Relaxed structures: MoSi2

In MoSi2, one Mo atom in 9 was replaced by Ca, As or Ir. All runs used one cell of 27 atoms, in which the atoms and the lattice relaxed.

MoSi2 (P6222), relaxed in MS-PBEl (VASP):
{"group": "P6_222", "cell": {"a": 4.591, "c": 6.584}, "sites": [["Mo", "3c", 0, 0.5, "2/3"], ["Si", "6i", 0.1637, 0.3274, 0]]}

Ca substituting for Mo in MoSi2 (P6222), 1 in 9, relaxed in r2SCAN (our DFT code):
27
Lattice="0 8.0649 0 7.0285 4.0324 0.0042 2.3389 4.0324 -6.5657" pbc="T T T"
Mo 7.024 8.066 -6.554
Si 7.107 13.419 -6.553
Si 9.303 14.813 -6.55
Mo 3.527 6.05 -4.402
Si 5.817 7.412 -4.375
Si 3.532 8.731 -4.372
Si 8.216 8.718 -4.359
Mo 5.828 10.075 -4.379
Si 8.187 11.433 -4.372
Si 3.453 11.407 -4.326
Si 5.934 12.769 -4.339
Mo 8.208 14.117 -4.314
Si 1.207 3.38 -2.188
Si 3.492 4.699 -2.191
Mo 1.197 6.042 -2.184
Mo 5.845 6.052 -2.245
Si 3.572 7.375 -2.236
Si 1.09 8.737 -2.224
Si 5.837 8.718 -2.199
Mo 3.498 10.082 -2.161
Si 5.866 11.433 -2.187
Si 2.343 2.8 0.001
Si 2.343 5.277 0.001
Si 6.946 5.354 -0.006
Si 4.75 6.749 -0.008
Ca 2.343 8.077 0.001
Mo 7.029 8.066 -0.004

Ca substituting for Mo in MoSi2 (P6222), 1 in 9, relaxed in PBEsol (our DFT code):
27
Lattice="0 8.041 0 7.0012 4.0205 0.005 2.329 4.0205 -6.5481" pbc="T T T"
Mo 6.997 8.042 -6.537
Si 7.067 13.381 -6.534
Si 9.276 14.767 -6.53
Mo 3.512 6.031 -4.388
Si 5.8 7.388 -4.363
Si 3.514 8.705 -4.36
Mo 5.807 10.045 -4.367
Si 8.152 11.399 -4.361
Si 8.184 8.692 -4.35
Si 3.448 11.376 -4.321
Si 5.898 12.731 -4.333
Mo 8.174 14.074 -4.305
Si 1.196 3.368 -2.181
Si 3.482 4.685 -2.185
Mo 1.189 6.025 -2.178
Mo 5.824 6.033 -2.235
Si 3.548 7.355 -2.224
Si 1.099 8.711 -2.212
Si 5.813 8.692 -2.19
Mo 3.485 10.052 -2.157
Si 5.846 11.399 -2.179
Si 2.334 2.78 0.002
Si 2.334 5.273 0.002
Si 6.93 5.34 -0.006
Si 4.721 6.726 -0.01
Mo 7.001 8.042 -0.002
Ca 2.334 8.052 0.002

Ca substituting for Mo in MoSi2 (P6222), 1 in 9, relaxed in MS-PBEl (VASP):
27
Lattice="0 8.0765 0 7.0366 4.0382 0.0047 2.341 4.0382 -6.5724" pbc="T T T"
Mo 7.035 8.077 -6.561
Si 7.108 13.439 -6.553
Si 9.32 14.834 -6.55
Mo 3.528 6.061 -4.406
Si 5.828 7.422 -4.379
Si 3.533 8.743 -4.374
Si 8.227 8.73 -4.365
Mo 5.836 10.088 -4.384
Si 8.194 11.447 -4.378
Si 3.459 11.425 -4.332
Si 5.939 12.787 -4.345
Mo 8.217 14.136 -4.317
Si 1.204 3.384 -2.19
Si 3.499 4.705 -2.195
Mo 1.196 6.049 -2.185
Mo 5.852 6.059 -2.248
Si 3.573 7.387 -2.238
Si 1.094 8.748 -2.224
Si 5.842 8.73 -2.2
Mo 3.504 10.099 -2.163
Si 5.875 11.447 -2.187
Si 2.346 2.806 0.002
Si 2.346 5.285 0.002
Si 6.961 5.363 -0.012
Si 4.749 6.757 -0.015
Ca 2.346 8.09 0.002
Mo 7.034 8.077 -0.004

As substituting for Mo in MoSi2 (P6222), 1 in 9, relaxed in r2SCAN (our DFT code):
27
Lattice="0.0008 8.0346 0.0583 6.9706 4.018 0.037 2.3163 3.9698 -6.5511" pbc="T T T"
Si 2.335 5.213 -6.526
Si 4.576 6.777 -6.5
Mo 6.911 7.987 -6.487
Si 4.578 9.285 -6.498
Si 2.379 10.772 -6.478
Mo 9.244 12.015 -6.468
Si 7.097 10.587 -6.447
Mo 3.434 6.003 -4.344
Si 5.709 7.327 -4.311
Si 8.106 8.647 -4.292
Si 3.438 8.675 -4.302
Mo 5.71 10.007 -4.287
Si 3.449 11.364 -4.33
Si 8.02 11.399 -4.275
Si 5.739 12.714 -4.225
Mo 8.062 14.031 -4.205
Si 1.122 3.332 -2.152
Mo 1.116 5.987 -2.163
Si 3.417 7.288 -2.188
Si 3.391 4.65 -2.144
Mo 5.716 6.011 -2.138
Si 1.076 8.65 -2.076
Si 5.726 8.64 -2.135
Mo 3.409 10.008 -2.07
Si 5.77 11.361 -2.082
As 2.899 8.159 0.005
Si 4.855 9.501 0.068

As substituting for Mo in MoSi2 (P6222), 1 in 9, relaxed in PBEsol (our DFT code):
27
Lattice="0 8.0126 0.0615 6.947 4.0062 0.0386 2.3083 3.9559 -6.5382" pbc="T T T"
Si 2.329 5.204 -6.513
Si 4.569 6.743 -6.486
Mo 6.89 7.963 -6.473
Si 4.569 9.261 -6.488
Si 2.361 10.731 -6.464
Mo 9.213 11.978 -6.453
Si 7.122 13.419 -6.456
Si 7.064 10.561 -6.439
Mo 3.424 5.986 -4.335
Si 5.695 7.313 -4.299
Si 8.077 8.624 -4.283
Si 3.425 8.653 -4.293
Mo 5.694 9.982 -4.281
Si 3.437 11.334 -4.315
Si 8.002 11.361 -4.263
Si 5.733 12.681 -4.214
Mo 8.038 13.991 -4.193
Mo 1.112 5.969 -2.154
Si 3.416 7.268 -2.176
Si 1.117 3.321 -2.146
Si 3.386 4.633 -2.143
Mo 5.704 5.993 -2.133
Si 1.081 8.625 -2.071
Si 5.706 8.62 -2.121
Mo 3.399 9.982 -2.067
Si 5.75 11.329 -2.074
As 2.832 8.115 0.021

As substituting for Mo in MoSi2 (P6222), 1 in 9, relaxed in MS-PBEl (VASP):
27
Lattice="-0.0003 8.0401 0.0621 6.9701 4.0198 0.0341 2.3203 3.969 -6.5547" pbc="T T T"
Si 2.357 5.204 -6.538
Si 4.59 6.757 -6.509
Mo 6.919 7.989 -6.493
Si 4.591 9.275 -6.512
Si 7.104 10.592 -6.454
Si 2.374 10.769 -6.473
Mo 9.244 12.023 -6.476
Si 7.134 13.458 -6.478
Mo 3.438 6.008 -4.351
Si 5.713 7.343 -4.313
Si 3.437 8.683 -4.308
Si 8.107 8.656 -4.296
Mo 5.715 10.022 -4.303
Si 3.447 11.377 -4.339
Si 8.028 11.405 -4.278
Si 5.76 12.73 -4.216
Mo 8.062 14.038 -4.204
Si 1.123 3.34 -2.154
Si 3.397 4.652 -2.154
Mo 1.116 5.995 -2.157
Si 3.431 7.302 -2.185
Mo 5.721 6.018 -2.14
Si 1.1 8.659 -2.06
Si 5.717 8.655 -2.127
Mo 3.411 10.026 -2.083
Si 5.773 11.371 -2.084
As 2.835 8.102 0.044

Ir substituting for Mo in MoSi2 (P6222), 1 in 9, relaxed in r2SCAN (our DFT code):
27
Lattice="0 8.0088 0 6.836 4.0044 0.0284 2.2517 4.0044 -6.5828" pbc="T T T"
Mo 6.829 7.995 -6.553
Si 9.066 9.351 -6.528
Si 6.802 10.709 -6.533
Mo 3.403 5.999 -4.352
Si 5.636 7.33 -4.368
Si 3.42 8.646 -4.378
Mo 5.636 9.957 -4.358
Si 3.44 11.337 -4.415
Si 7.917 11.342 -4.352
Mo 7.959 14.009 -4.38
Si 7.986 8.64 -4.341
Si 5.685 12.677 -4.349
Si 1.173 3.326 -2.195
Si 3.389 4.642 -2.186
Mo 1.173 5.952 -2.206
Mo 5.686 6 -2.155
Si 5.659 8.64 -2.194
Si 1.124 8.673 -2.215
Mo 3.406 10.004 -2.211
Si 5.728 11.342 -2.183
Si 3.369 7.333 -2.149
Si 2.279 2.739 0.009
Si 2.279 5.285 0.009
Mo 6.816 7.995 0.018
Ir 2.279 8.272 0.009
Si 4.579 9.351 -0.008
Si 6.843 10.709 -0.002

Ir substituting for Mo in MoSi2 (P6222), 1 in 9, relaxed in PBEsol (our DFT code):
27
Lattice="0 7.9874 0 6.8227 3.9937 0.0305 2.2453 3.9937 -6.573" pbc="T T T"
Mo 6.813 7.977 -6.542
Si 9.046 9.327 -6.515
Si 6.788 10.678 -6.522
Si 5.626 7.309 -4.361
Si 3.409 8.624 -4.372
Mo 5.623 9.931 -4.35
Si 3.426 11.306 -4.404
Mo 7.939 13.972 -4.372
Mo 3.397 5.982 -4.346
Si 7.964 8.62 -4.333
Si 7.903 11.31 -4.343
Si 5.672 12.645 -4.342
Si 1.167 3.316 -2.192
Si 3.384 4.63 -2.181
Mo 1.171 5.937 -2.202
Si 5.652 8.62 -2.19
Si 1.122 8.651 -2.21
Mo 3.397 9.976 -2.207
Si 5.714 11.31 -2.179
Mo 5.677 5.985 -2.15
Si 3.367 7.312 -2.148
Si 2.274 2.73 0.01
Si 2.274 5.285 0.01
Mo 6.804 7.977 0.02
Ir 2.274 8.225 0.01
Si 4.57 9.327 -0.007
Si 6.828 10.678 0

Ir substituting for Mo in MoSi2 (P6222), 1 in 9, relaxed in MS-PBEl (VASP):
27
Lattice="0 8.0203 0 6.8429 4.0102 0.0323 2.2502 4.0102 -6.5856" pbc="T T T"
Mo 6.834 8.005 -6.554
Si 9.071 9.367 -6.526
Si 6.798 10.732 -6.535
Mo 3.405 6.003 -4.354
Si 5.639 7.34 -4.367
Si 3.421 8.653 -4.378
Mo 5.639 9.97 -4.358
Si 3.437 11.351 -4.422
Si 5.692 12.693 -4.352
Mo 7.964 14.028 -4.379
Si 7.989 8.652 -4.339
Si 7.922 11.356 -4.35
Si 1.174 3.33 -2.197
Si 3.391 4.643 -2.186
Mo 1.173 5.959 -2.206
Mo 5.691 6.007 -2.153
Si 1.12 8.682 -2.212
Si 5.666 8.652 -2.192
Mo 3.407 10.013 -2.21
Si 5.733 11.356 -2.182
Si 3.375 7.341 -2.142
Si 2.281 2.75 0.011
Si 2.281 5.306 0.011
Si 0.014 6.722 -0.029
Mo 6.821 8.005 0.022
Ir 2.281 8.288 0.011
Si 4.584 9.367 -0.006
